Relaxed structures: ZrSnSe3Te

In ZrSnSe3Te, one Sn atom in 4 was replaced by In, Sb or Bi. All runs used one cell of 24 atoms, in which the atoms and the lattice relaxed.

In substituting for Sn in ZrSnSe3Te (P3m1), 1 in 4, relaxed in PBE+D3(BJ) (VASP):
{"group": "P3m1", "cell": {"a": 7.667, "c": 12.158}, "sites": [["In", "1a", 0, 0, 0.5031], ["Se", "1b", "1/3", "2/3", 0.3694], ["Se", "1b", "1/3", "2/3", 0.8646], ["Se", "1c", "2/3", "1/3", 0.6335], ["Se", "3d", 0.1689, 0.3377, 0.6322], ["Se", "3d", 0.3331, 0.1665, 0.8637], ["Se", "3d", 0.3368, 0.1684, 0.3708], ["Sn", "3d", 0.0002, 0.5001, 0.5022], ["Te", "1c", "2/3", "1/3", 0.1432], ["Te", "3d", 0.1665, 0.333, 0.1437], ["Zr", "1a", 0, 0, 0.9869], ["Zr", "3d", 0.5001, 0.0002, 0.9872]]}

Sb substituting for Sn in ZrSnSe3Te (P3m1), 1 in 4, relaxed in PBE+D3(BJ) (VASP):
{"group": "P3m1", "cell": {"a": 7.661, "c": 12.371}, "sites": [["Sb", "1a", 0, 0, 0.5038], ["Se", "1b", "1/3", "2/3", 0.3746], ["Se", "1b", "1/3", "2/3", 0.8645], ["Se", "1c", "2/3", "1/3", 0.6326], ["Se", "3d", 0.1701, 0.3401, 0.6347], ["Se", "3d", 0.3331, 0.1665, 0.8641], ["Se", "3d", 0.3403, 0.1701, 0.3723], ["Sn", "3d", 0, 0.5, 0.5039], ["Te", "1c", "2/3", "1/3", 0.1385], ["Te", "3d", 0.1667, 0.3335, 0.1393], ["Zr", "1a", 0, 0, 0.986], ["Zr", "3d", 0.5001, 0.0002, 0.9859]]}

Bi substituting for Sn in ZrSnSe3Te (P3m1), 1 in 4, relaxed in PBE+D3(BJ) (VASP):
{"group": "P3m1", "cell": {"a": 7.704, "c": 12.362}, "sites": [["Bi", "1a", 0, 0, 0.5039], ["Se", "1b", "1/3", "2/3", 0.3736], ["Se", "1b", "1/3", "2/3", 0.8665], ["Se", "1c", "2/3", "1/3", 0.6321], ["Se", "3d", 0.1753, 0.3506, 0.6359], ["Se", "3d", 0.3326, 0.1663, 0.8652], ["Se", "3d", 0.3497, 0.1749, 0.3701], ["Sn", "3d", 0, 0.5, 0.5032], ["Te", "1c", "2/3", "1/3", 0.1378], ["Te", "3d", 0.1667, 0.3334, 0.1397], ["Zr", "1a", 0, 0, 0.9862], ["Zr", "3d", 0.5001, 0.0003, 0.9859]]}
